Relaxed structures: MgNb2O6

One point defect at a time was put into MgNb2O6: O vacancy (site 3 of 3); O interstitial. The perfect cell has 36 atoms. Its lattice was held, and the atoms relaxed.

MgNb2O6 (P21/c), relaxed in r2SCAN:
{"group": "P2_1/c", "cell": {"a": 5.229, "b": 4.779, "c": 9.95, "beta": 120.07}, "sites": [["Mg", "2a", 0, 0, 0], ["Nb", "4e", 0.3192, 0.0473, 0.8144], ["O", "4e", 0.0032, 0.229, 0.1766], ["O", "4e", 0.336, 0.1896, 0.9974], ["O", "4e", 0.3528, 0.7414, 0.6801]]}

MgNb2O6 (P21/c), relaxed in PBEsol:
{"group": "P2_1/c", "cell": {"a": 5.217, "b": 4.775, "c": 9.934, "beta": 120.19}, "sites": [["Mg", "2a", 0, 0, 0], ["Nb", "4e", 0.3195, 0.0441, 0.8148], ["O", "4e", 0.0022, 0.2281, 0.1779], ["O", "4e", 0.3383, 0.1904, 0.9986], ["O", "4e", 0.3536, 0.7417, 0.6805]]}

A neutral O vacancy (site 3 of 3) in MgNb2O6 (P21/c), 36-atom cell, relaxed in r2SCAN:
35
Lattice="-5.2294 4.7793 0.0082 -5.2294 -4.7793 0.0082 0.2575 0 8.6102" pbc="T T T"
O -6.965 0.89 0.017
O -8.754 -0.748 0.184
O -5.98 -1.173 1.419
O -4.225 1.176 1.547
O -6.068 3.716 1.531
Nb -7.543 -0.156 1.618
Nb -2.512 0.138 1.555
O -3.461 -1.317 2.673
O -6.887 1.252 2.738
Nb -5.153 2.484 2.693
O -8.675 -1.186 2.811
O -1.533 1.37 2.752
Nb -5.191 -2.146 2.999
O -4.33 -3.288 4.327
O -4.26 1.49 4.275
Mg -7.726 2.336 4.285
O -5.971 3.266 4.279
O -6.018 -1.318 4.383
Mg -2.518 2.389 4.37
O -3.396 -1.299 5.776
O -6.802 1.21 5.822
O -1.521 1.252 5.83
Nb -5.04 2.325 5.871
O -8.619 -1.281 5.951
Nb -5.059 -2.519 6.061
Nb -2.472 -0.109 6.937
Nb -7.568 -0.019 7.049
O -4.127 1.096 7.043
O -6.023 3.573 7.009
O -5.953 -1.169 7.132
O -4.13 -3.666 7.192
Mg -5.082 4.535 8.441
O -3.162 -0.883 8.574
Mg -4.896 0.065 8.59
O -1.472 0.895 8.596

A neutral O vacancy (site 3 of 3) in MgNb2O6 (P21/c), 36-atom cell, relaxed in PBEsol:
35
Lattice="-5.2168 4.7748 0.015 -5.2168 -4.7748 0.015 0.2455 0 8.5852" pbc="T T T"
O -6.953 0.893 0.036
O -8.729 -0.753 0.196
O -5.955 -1.185 1.417
Nb -2.512 0.111 1.548
O -4.206 1.174 1.548
O -6.065 3.704 1.54
Nb -7.514 -0.168 1.623
O -3.47 -1.323 2.659
O -6.863 1.245 2.739
O -1.526 1.364 2.739
Nb -5.14 2.464 2.694
O -8.658 -1.185 2.806
Nb -5.197 -2.161 3.008
O -4.329 -3.296 4.32
O -4.261 1.484 4.261
Mg -7.714 2.339 4.281
O -5.956 3.273 4.276
O -6.002 -1.303 4.387
Mg -2.522 2.393 4.367
O -3.403 -1.292 5.767
O -6.785 1.209 5.822
O -1.514 1.256 5.815
Nb -5.051 2.334 5.855
O -8.615 -1.272 5.955
Nb -5.045 -2.497 6.051
Nb -2.474 -0.083 6.923
Nb -7.57 -0.015 7.046
O -4.119 1.101 7.019
O -6.029 3.571 6.991
O -5.951 -1.166 7.12
O -4.117 -3.654 7.178
Mg -5.082 4.532 8.423
O -3.158 -0.889 8.558
Mg -4.894 0.068 8.565
O -1.488 0.897 8.563

A neutral O interstitial in MgNb2O6 (P21/c), 36-atom cell, relaxed in r2SCAN:
37
Lattice="-5.2294 4.7793 0.0082 -5.2294 -4.7793 0.0082 0.2575 0 8.6102" pbc="T T T"
O -6.995 0.937 0.025
O -1.762 0.915 0.022
O -6.088 -1.248 1.387
O -4.278 -3.666 1.547
Nb -7.833 0.141 1.537
O -4.204 1.179 1.477
O -6.088 3.641 1.48
Nb -2.59 0.208 1.605
O -6.236 0.927 2.627
Nb -5.149 -2.189 2.677
O -8.589 -1.345 2.719
O -3.447 -1.241 2.745
Nb -5.068 2.647 2.67
O -1.595 1.241 2.807
O -7.494 0.945 3.332
O -5.951 -1.456 4.239
O -5.977 3.257 4.215
Mg -7.691 -2.367 4.322
O -4.315 -3.263 4.387
Mg -2.569 -2.212 4.393
O -4.21 1.515 4.369
O -8.591 -1.223 5.837
Nb -5.098 -2.566 5.93
O -3.405 -1.211 5.869
O -6.769 1.334 5.925
O -1.564 1.299 5.871
Nb -5.031 2.214 5.908
O -5.952 -1.078 7.04
Nb -2.365 -0.166 7.04
Nb -7.602 -0.114 6.987
O -5.915 3.693 7.027
O -4.118 -3.625 7.126
O -4.118 1.151 7.124
Mg -4.97 -4.756 8.606
O -8.427 -0.878 8.608
O -3.191 -0.903 8.587
Mg -4.965 0.005 8.603

A neutral O interstitial in MgNb2O6 (P21/c), 36-atom cell, relaxed in PBEsol:
37
Lattice="-5.2168 4.7748 0.015 -5.2168 -4.7748 0.015 0.2455 0 8.5852" pbc="T T T"
O -6.982 0.941 0.028
O -1.766 0.921 0.017
O -6.092 -1.248 1.397
Nb -7.806 0.127 1.541
O -4.2 1.18 1.482
O -6.089 3.638 1.492
O -4.268 -3.663 1.554
Nb -2.591 0.191 1.602
O -6.213 0.919 2.632
Nb -5.141 -2.208 2.676
O -8.567 -1.347 2.719
O -3.447 -1.239 2.739
Nb -5.056 2.638 2.671
O -1.585 1.239 2.793
O -7.476 0.94 3.33
O -5.932 -1.454 4.246
O -5.961 3.259 4.218
Mg -7.676 -2.363 4.322
O -4.311 -3.266 4.365
Mg -2.567 -2.205 4.387
O -4.209 1.513 4.352
O -8.589 -1.222 5.838
Nb -5.091 -2.547 5.911
O -3.417 -1.211 5.87
O -6.757 1.335 5.92
O -1.565 1.298 5.859
Nb -5.024 2.226 5.891
O -5.953 -1.079 7.023
Nb -7.598 -0.098 6.981
Nb -2.368 -0.148 7.028
O -5.914 3.691 7.009
O -4.108 -3.622 7.101
O -4.108 1.147 7.101
Mg -4.971 -4.748 8.59
O -8.416 -0.882 8.598
O -3.188 -0.906 8.579
Mg -4.966 0 8.582
